Relaxed structures: HfWN2

One point defect at a time was put into HfWN2: W-on-Hf antisite; Hf-on-W antisite; N interstitial. The perfect cell has 36 atoms. Its lattice was held, and the atoms relaxed.

A neutral W-on-Hf antisite in HfWN2 (P-6m2), 36-atom cell, relaxed in PBE:
{"group": "R3m", "cell": {"a": 8.839, "c": 17.742}, "sites": [["Hf", "3a", 0, 0, 0.4444], ["Hf", "3a", 0, 0, 0.7778], ["Hf", "18c", 0.0004, 0.3312, 0.1112], ["N", "9b", 0.1094, 0.5547, 0.2006], ["N", "9b", 0.1101, 0.2203, 0.1999], ["N", "9b", 0.1102, 0.2204, 0.0225], ["N", "9b", 0.1105, 0.221, 0.8691], ["N", "9b", 0.1107, 0.5554, 0.3536], ["N", "9b", 0.111, 0.5555, 0.021], ["W", "3a", 0, 0, 0.1108], ["W", "3a", 0, 0, 0.2775], ["W", "3a", 0, 0, 0.6107], ["W", "3a", 0, 0, 0.9451], ["W", "18c", 0.0006, 0.3338, 0.9445]]}

A neutral Hf-on-W antisite in HfWN2 (P-6m2), 36-atom cell, relaxed in PBE:
{"group": "R3m", "cell": {"a": 8.839, "c": 17.742}, "sites": [["Hf", "3a", 0, 0, 0.1107], ["Hf", "3a", 0, 0, 0.2776], ["Hf", "3a", 0, 0, 0.4443], ["Hf", "3a", 0, 0, 0.7782], ["Hf", "18c", 0.0002, 0.3328, 0.4444], ["N", "9b", 0.1046, 0.5523, 0.8671], ["N", "9b", 0.1047, 0.5523, 0.0216], ["N", "9b", 0.1105, 0.221, 0.6866], ["N", "9b", 0.1107, 0.2214, 0.8694], ["N", "9b", 0.1108, 0.2215, 0.5357], ["N", "9b", 0.111, 0.2219, 0.0196], ["W", "3a", 0, 0, 0.6111], ["W", "3a", 0, 0, 0.9446], ["W", "18c", 0.0004, 0.3351, 0.2778]]}

A neutral N interstitial in HfWN2 (P-6m2), 36-atom cell, relaxed in PBE:
{"group": "R3m", "cell": {"a": 8.839, "c": 17.742}, "sites": [["Hf", "9b", 0.091, 0.5455, 0.3323], ["Hf", "9b", 0.1095, 0.5548, 0.9988], ["Hf", "9b", 0.1096, 0.5548, 0.6652], ["N", "3a", 0, 0, 0.6658], ["N", "9b", 0.2161, 0.4323, 0.2366], ["N", "9b", 0.2163, 0.4327, 0.428], ["N", "9b", 0.2191, 0.1096, 0.9064], ["N", "9b", 0.2202, 0.1101, 0.0912], ["N", "9b", 0.2221, 0.4443, 0.9073], ["N", "9b", 0.2222, 0.4444, 0.0897], ["W", "9b", 0.1102, 0.2204, 0.1647], ["W", "9b", 0.1104, 0.2209, 0.4997], ["W", "9b", 0.1109, 0.2218, 0.832]]}
